Relaxed structures: Pb5SeTe4

Biaxial strain was applied to Pb5SeTe4 in the (010) plane. Positive strain is tensile. Indices refer to the conventional cell of the ordered crystal (C2/m). On the cubic axes of the simpler crystal in which Se and Te aren't told apart, (010) is of the type {110}. The atoms and the rest of the lattice relaxed, so that the only stress is the imposed one.

Pb5SeTe4 (C2/m), relaxed in HSE06 (our DFT code):
{"group": "C2/m", "cell": {"a": 15.123, "b": 4.559, "c": 11.161, "beta": 119.48}, "sites": [["Pb", "2d", 0, 0.5, 0.5], ["Pb", "4i", 0.0935, 0, 0.9049], ["Pb", "4i", 0.1957, 0.5, 0.2897], ["Se", "2b", 0, 0.5, 0], ["Te", "4i", 0.1043, 0, 0.404], ["Te", "4i", 0.1965, 0.5, 0.8044]]}

Pb5SeTe4 (C2/m), relaxed in PBEsol (our DFT code):
{"group": "C2/m", "cell": {"a": 14.941, "b": 4.508, "c": 11.035, "beta": 119.48}, "sites": [["Pb", "2d", 0, 0.5, 0.5], ["Pb", "4i", 0.0926, 0, 0.9045], ["Pb", "4i", 0.1958, 0.5, 0.2887], ["Se", "2b", 0, 0.5, 0], ["Te", "4i", 0.1049, 0, 0.4047], ["Te", "4i", 0.1961, 0.5, 0.8049]]}

Pb5SeTe4 (C2/m), relaxed in LDA (SIESTA):
{"group": "C2/m", "cell": {"a": 14.856, "b": 4.483, "c": 10.971, "beta": 119.47}, "sites": [["Pb", "2d", 0, 0.5, 0.5], ["Pb", "4i", 0.0926, 0, 0.9041], ["Pb", "4i", 0.1961, 0.5, 0.2888], ["Se", "2b", 0, 0.5, 0], ["Te", "4i", 0.1051, 0, 0.4048], ["Te", "4i", 0.1961, 0.5, 0.805]]}

Pb5SeTe4 (C2/m), +1% biaxial strain in the (010) plane, relaxed in HSE06 (our DFT code):
{"group": "C2/m", "cell": {"a": 15.26, "b": 4.529, "c": 11.28, "beta": 119.49}, "sites": [["Pb", "2d", 0, 0.5, 0.5], ["Pb", "4i", 0.0938, 0, 0.9054], ["Pb", "4i", 0.1961, 0.5, 0.2904], ["Se", "2b", 0, 0.5, 0], ["Te", "4i", 0.1041, 0, 0.4037], ["Te", "4i", 0.1966, 0.5, 0.8042]]}

Pb5SeTe4 (C2/m), +1% biaxial strain in the (010) plane, relaxed in PBEsol (our DFT code):
{"group": "C2/m", "cell": {"a": 15.095, "b": 4.477, "c": 11.14, "beta": 119.47}, "sites": [["Pb", "2d", 0, 0.5, 0.5], ["Pb", "4i", 0.0929, 0, 0.9048], ["Pb", "4i", 0.196, 0.5, 0.2892], ["Se", "2b", 0, 0.5, 0], ["Te", "4i", 0.1047, 0, 0.4044], ["Te", "4i", 0.1962, 0.5, 0.8046]]}

Pb5SeTe4 (C2/m), +1% biaxial strain in the (010) plane, relaxed in r2SCAN (our DFT code):
{"group": "C2/m", "cell": {"a": 15.301, "b": 4.54, "c": 11.299, "beta": 119.47}, "sites": [["Pb", "2d", 0, 0.5, 0.5], ["Pb", "4i", 0.0937, 0, 0.9055], ["Pb", "4i", 0.1961, 0.5, 0.2902], ["Se", "2b", 0, 0.5, 0], ["Te", "4i", 0.104, 0, 0.4035], ["Te", "4i", 0.1966, 0.5, 0.8043]]}

Pb5SeTe4 (C2/m), +1% biaxial strain in the (010) plane, relaxed in LDA (SIESTA):
{"group": "C2/m", "cell": {"a": 15.004, "b": 4.451, "c": 11.082, "beta": 119.48}, "sites": [["Pb", "2d", 0, 0.5, 0.5], ["Pb", "4i", 0.0928, 0, 0.9043], ["Pb", "4i", 0.1962, 0.5, 0.2893], ["Se", "2b", 0, 0.5, 0], ["Te", "4i", 0.1049, 0, 0.4046], ["Te", "4i", 0.1962, 0.5, 0.8047]]}

Pb5SeTe4 (C2/m), +2% biaxial strain in the (010) plane, relaxed in HSE06 (our DFT code):
{"group": "C2/m", "cell": {"a": 15.411, "b": 4.5, "c": 11.392, "beta": 119.49}, "sites": [["Pb", "2d", 0, 0.5, 0.5], ["Pb", "4i", 0.0941, 0, 0.9061], ["Pb", "4i", 0.1966, 0.5, 0.2913], ["Se", "2b", 0, 0.5, 0], ["Te", "4i", 0.1038, 0, 0.4034], ["Te", "4i", 0.1967, 0.5, 0.804]]}

Pb5SeTe4 (C2/m), +2% biaxial strain in the (010) plane, relaxed in PBEsol (our DFT code):
{"group": "C2/m", "cell": {"a": 15.245, "b": 4.446, "c": 11.251, "beta": 119.47}, "sites": [["Pb", "2d", 0, 0.5, 0.5], ["Pb", "4i", 0.0932, 0, 0.9053], ["Pb", "4i", 0.1962, 0.5, 0.2898], ["Se", "2b", 0, 0.5, 0], ["Te", "4i", 0.1044, 0, 0.404], ["Te", "4i", 0.1962, 0.5, 0.8043]]}

Pb5SeTe4 (C2/m), +2% biaxial strain in the (010) plane, relaxed in r2SCAN (our DFT code):
{"group": "C2/m", "cell": {"a": 15.453, "b": 4.51, "c": 11.411, "beta": 119.47}, "sites": [["Pb", "2d", 0, 0.5, 0.5], ["Pb", "4i", 0.0939, 0, 0.9061], ["Pb", "4i", 0.1966, 0.5, 0.291], ["Se", "2b", 0, 0.5, 0], ["Te", "4i", 0.1038, 0, 0.4032], ["Te", "4i", 0.1967, 0.5, 0.8041]]}

Pb5SeTe4 (C2/m), +2% biaxial strain in the (010) plane, relaxed in LDA (SIESTA):
{"group": "C2/m", "cell": {"a": 15.152, "b": 4.42, "c": 11.191, "beta": 119.48}, "sites": [["Pb", "2d", 0, 0.5, 0.5], ["Pb", "4i", 0.0931, 0, 0.9046], ["Pb", "4i", 0.1964, 0.5, 0.2898], ["Se", "2b", 0, 0.5, 0], ["Te", "4i", 0.1047, 0, 0.4043], ["Te", "4i", 0.1963, 0.5, 0.8044]]}

Pb5SeTe4 (C2/m), +3% biaxial strain in the (010) plane, relaxed in HSE06 (our DFT code):
{"group": "C2/m", "cell": {"a": 15.562, "b": 4.47, "c": 11.503, "beta": 119.49}, "sites": [["Pb", "2d", 0, 0.5, 0.5], ["Pb", "4i", 0.0944, 0, 0.9071], ["Pb", "4i", 0.1977, 0.5, 0.2928], ["Se", "2b", 0, 0.5, 0], ["Te", "4i", 0.1037, 0, 0.4033], ["Te", "4i", 0.1968, 0.5, 0.8039]]}

Pb5SeTe4 (C2/m), +3% biaxial strain in the (010) plane, relaxed in PBEsol (our DFT code):
{"group": "C2/m", "cell": {"a": 15.394, "b": 4.416, "c": 11.361, "beta": 119.47}, "sites": [["Pb", "2d", 0, 0.5, 0.5], ["Pb", "4i", 0.0935, 0, 0.9058], ["Pb", "4i", 0.1967, 0.5, 0.2906], ["Se", "2b", 0, 0.5, 0], ["Te", "4i", 0.1042, 0, 0.4038], ["Te", "4i", 0.1963, 0.5, 0.8041]]}

Pb5SeTe4 (C2/m), +3% biaxial strain in the (010) plane, relaxed in r2SCAN (our DFT code):
{"group": "C2/m", "cell": {"a": 15.604, "b": 4.48, "c": 11.522, "beta": 119.47}, "sites": [["Pb", "2d", 0, 0.5, 0.5], ["Pb", "4i", 0.0942, 0, 0.907], ["Pb", "4i", 0.1974, 0.5, 0.2923], ["Se", "2b", 0, 0.5, 0], ["Te", "4i", 0.1036, 0, 0.403], ["Te", "4i", 0.1968, 0.5, 0.804]]}

Pb5SeTe4 (C2/m), +3% biaxial strain in the (010) plane, relaxed in LDA (SIESTA):
{"group": "C2/m", "cell": {"a": 15.301, "b": 4.389, "c": 11.301, "beta": 119.48}, "sites": [["Pb", "2d", 0, 0.5, 0.5], ["Pb", "4i", 0.0934, 0, 0.905], ["Pb", "4i", 0.1966, 0.5, 0.2903], ["Se", "2b", 0, 0.5, 0], ["Te", "4i", 0.1044, 0, 0.404], ["Te", "4i", 0.1963, 0.5, 0.8041]]}

Pb5SeTe4 (C2/m), +3% biaxial strain in the (010) plane, other dimensions held, relaxed in HSE06 (our DFT code):
{"group": "C2/m", "cell": {"a": 15.562, "b": 4.56, "c": 11.503, "beta": 119.49}, "sites": [["Pb", "2d", 0, 0.5, 0.5], ["Pb", "4i", 0.0947, 0, 0.9068], ["Pb", "4i", 0.1967, 0.5, 0.2921], ["Se", "2b", 0, 0.5, 0], ["Te", "4i", 0.1036, 0, 0.4031], ["Te", "4i", 0.197, 0.5, 0.8039]]}

Pb5SeTe4 (C2/m), +3% biaxial strain in the (010) plane, other dimensions held, relaxed in PBEsol (our DFT code):
{"group": "C2/m", "cell": {"a": 15.394, "b": 4.507, "c": 11.361, "beta": 119.47}, "sites": [["Pb", "2d", 0, 0.5, 0.5], ["Pb", "4i", 0.0937, 0, 0.9057], ["Pb", "4i", 0.1963, 0.5, 0.2904], ["Se", "2b", 0, 0.5, 0], ["Te", "4i", 0.1041, 0, 0.4036], ["Te", "4i", 0.1965, 0.5, 0.8041]]}

Pb5SeTe4 (C2/m), +3% biaxial strain in the (010) plane, other dimensions held, relaxed in r2SCAN (our DFT code):
{"group": "C2/m", "cell": {"a": 15.604, "b": 4.572, "c": 11.522, "beta": 119.47}, "sites": [["Pb", "2d", 0, 0.5, 0.5], ["Pb", "4i", 0.0945, 0, 0.9068], ["Pb", "4i", 0.1965, 0.5, 0.2917], ["Se", "2b", 0, 0.5, 0], ["Te", "4i", 0.1035, 0, 0.4029], ["Te", "4i", 0.197, 0.5, 0.804]]}

Pb5SeTe4 (C2/m), +3% biaxial strain in the (010) plane, other dimensions held, relaxed in LDA (SIESTA):
{"group": "C2/m", "cell": {"a": 15.301, "b": 4.483, "c": 11.301, "beta": 119.48}, "sites": [["Pb", "2d", 0, 0.5, 0.5], ["Pb", "4i", 0.0935, 0, 0.905], ["Pb", "4i", 0.1963, 0.5, 0.2902], ["Se", "2b", 0, 0.5, 0], ["Te", "4i", 0.1043, 0, 0.4038], ["Te", "4i", 0.1965, 0.5, 0.8042]]}
